Orthorhombic TiFe2Rh2Pt3 from first principles

The starting structure is that of Ti3Pt5 (Ibam), with the Ti on one of its sites replaced by Fe, and the Pt on one of its sites replaced by Rh.

Method
VASP relaxed the atoms and the lattice in PBE, with PBE PAW potentials (Ti_pv, Fe_pv, Rh_pv, Pt), a 520 eV cutoff, Gaussian smearing of 0.1 eV and 6×6×6 k-points along the computed cell's own vectors. The spins are collinear and spin–orbit coupling is left out, so no moment has an orbital part. An atom's moment is the part within a sphere round it, so the atoms' moments needn't add up to the cell's. In a test, such moments on V to Ni lay typically 0.2 to 0.4 μB from measured ordered moments. In a test, a search of spin orders like the one below ended with antiparallel spins for three in four known antiferromagnets, and with parallel ones for seven in eight ferromagnets.

Computing times, on virtual CPUs of a shared Intel Xeon server
Method | k-points | Work | Runs | Total CPU time
PBE (VASP) | 6×6×6 | 1 cell of 16 atoms, relaxed | 5 | 4.5 h
A total includes any relaxation, mostly from another method's geometry, and further runs for band edges, spin states, other properties or references, whose cells and meshes can differ.

The PBE formation energy is against the pure elements, each relaxed by the same method, and has no fitted corrections. In a test on known compounds, such values lay typically 0.05 eV per atom from measured enthalpies, and over 0.18 in one case of ten. It doesn't show whether the crystal is stable against other compounds.

Structure
The crystal is orthorhombic, Ibam (No. 72), with a = 5.444 Å, b = 10.830 Å, c = 7.834 Å. These and the sites are of the conventional cell, and the computed one has 16 atoms.

Element | Site | Position | Spin moment in PBE (μB)
Ti | 4a | 0, 0, 1/4 | −0.28
Fe | 8j | 0.2681, 0.1365, 0 | 2.93
Rh | 8g | 0, 0.2434, 1/4 | 0.44
Pt | 8j | 0.2656, 0.3831, 0 | 0.13
Pt | 4b | 0, 1/2, 1/4 | 0.15

Results
Net spin moment of the 16-atom cell: PBE gives 13.63 μB
Formation energy: PBE gives −0.385 eV/atom
Volume: PBE gives 14.43 Å³ per atom

In PBE the state given has parallel spins, and no gap or one of under 0.1 eV. Its spins started with sizes of 3 μB on Fe. The crystal was first relaxed from a start with parallel spins, and two other patterns of signs were then tried at that geometry. The first state is the one given. The nearest other had antiparallel spins that cancel, and lay 64 meV per atom of Fe above it. An order that wasn't tried may lie lower. The relaxation kept the symmetry of the atoms and their starting spins. Any distortions of under 0.02 Å were then averaged out.